Relaxed structures: LaFe4P12

The amount of Al in LaFe4P12 was varied, by putting it in place of one Fe atom in cells of 34 and 17 atoms. In each cell the atoms and the lattice relaxed.

LaFe4P12 (Im-3), relaxed in revPBE (SIESTA):
{"group": "Im-3", "cell": {"a": 7.887}, "sites": [["Fe", "8c", 0.25, 0.25, 0.25], ["La", "2a", 0, 0, 0], ["P", "24g", 0, 0.3532, 0.1516]]}

Al substituting for Fe in LaFe4P12 (Im-3), 12.5% Al, relaxed in PBE (VASP):
{"group": "R-3", "cell": {"a": 11.156, "c": 13.646}, "sites": [["Al", "3b", 0, 0, 0.5], ["Fe", "3a", 0, 0, 0], ["Fe", "9d", 0, 0.5, 0.5], ["Fe", "9e", 0, 0.5, 0], ["La", "6c", 0, 0, 0.2462], ["P", "18f", 0.0147, 0.1833, 0.0819], ["P", "18f", 0.0216, 0.2005, 0.5902], ["P", "18f", 0.0463, 0.5977, 0.3505], ["P", "18f", 0.0496, 0.6002, 0.8498]]}

Al substituting for Fe in LaFe4P12 (Im-3), 12.5% Al, relaxed in revPBE (SIESTA):
{"group": "R-3", "cell": {"a": 11.242, "c": 13.756}, "sites": [["Al", "3b", 0, 0, 0.5], ["Fe", "3a", 0, 0, 0], ["Fe", "9d", 0, 0.5, 0.5], ["Fe", "9e", 0, 0.5, 0], ["La", "6c", 0, 0, 0.2456], ["P", "18f", 0.015, 0.1835, 0.0819], ["P", "18f", 0.0215, 0.1998, 0.5901], ["P", "18f", 0.0466, 0.5976, 0.3505], ["P", "18f", 0.0497, 0.6002, 0.8498]]}

Al substituting for Fe in LaFe4P12 (Im-3), 25% Al, relaxed in PBE (VASP):
{"group": "R-3", "cell": {"a": 11.255, "c": 6.865}, "sites": [["Al", "3b", 0, 0, 0.5], ["Fe", "9d", 0, 0.5, 0.5], ["La", "3a", 0, 0, 0], ["P", "18f", 0.0203, 0.8211, 0.319], ["P", "18f", 0.0475, 0.4501, 0.7998]]}

Al substituting for Fe in LaFe4P12 (Im-3), 25% Al, relaxed in r2SCAN (VASP):
{"group": "R-3", "cell": {"a": 11.22, "c": 6.846}, "sites": [["Al", "3b", 0, 0, 0.5], ["Fe", "9d", 0, 0.5, 0.5], ["La", "3a", 0, 0, 0], ["P", "18f", 0.0206, 0.8212, 0.3189], ["P", "18f", 0.0473, 0.4507, 0.8009]]}

Al substituting for Fe in LaFe4P12 (Im-3), 25% Al, relaxed in revPBE (SIESTA):
{"group": "R-3", "cell": {"a": 11.339, "c": 6.92}, "sites": [["Al", "3b", 0, 0, 0.5], ["Fe", "9d", 0, 0.5, 0.5], ["La", "3a", 0, 0, 0], ["P", "18f", 0.0204, 0.8218, 0.3194], ["P", "18f", 0.0477, 0.4502, 0.7998]]}
